Relaxed structures: Sr2MnS4

Biaxial strain was applied to Sr2MnS4 in the (001) plane. Positive strain is tensile. Indices refer to the conventional cell of the ordered crystal (I4/mmm). The atoms and the rest of the lattice relaxed, so that the only stress is the imposed one.

Sr2MnS4 (I4/mmm), +1.2% biaxial strain in the (001) plane, spin-polarized, relaxed in PBEsol (VASP):
{"group": "I4/mmm", "cell": {"a": 4.591, "c": 14.644}, "sites": [["Mn", "2a", 0, 0, 0], ["S", "4c", 0, 0.5, 0], ["S", "4e", 0, 0, 0.1614], ["Sr", "4e", 0, 0, 0.3594]]}

Sr2MnS4 (I4/mmm), +2.4% biaxial strain in the (001) plane, spin-polarized, relaxed in PBEsol (VASP):
{"group": "I4/mmm", "cell": {"a": 4.646, "c": 14.523}, "sites": [["Mn", "2a", 0, 0, 0], ["S", "4c", 0, 0.5, 0], ["S", "4e", 0, 0, 0.1616], ["Sr", "4e", 0, 0, 0.3607]]}

Sr2MnS4 (I4/mmm), +3.6% biaxial strain in the (001) plane, spin-polarized, relaxed in PBEsol (VASP):
{"group": "I4/mmm", "cell": {"a": 4.7, "c": 14.402}, "sites": [["Mn", "2a", 0, 0, 0], ["S", "4c", 0, 0.5, 0], ["S", "4e", 0, 0, 0.1618], ["Sr", "4e", 0, 0, 0.3621]]}

Sr2MnS4 (I4/mmm), +3.6% biaxial strain in the (001) plane, other dimensions held, spin-polarized, relaxed in PBEsol (VASP):
{"group": "I4/mmm", "cell": {"a": 4.7, "c": 14.761}, "sites": [["Mn", "2a", 0, 0, 0], ["S", "4c", 0, 0.5, 0], ["S", "4e", 0, 0, 0.1604], ["Sr", "4e", 0, 0, 0.3612]]}
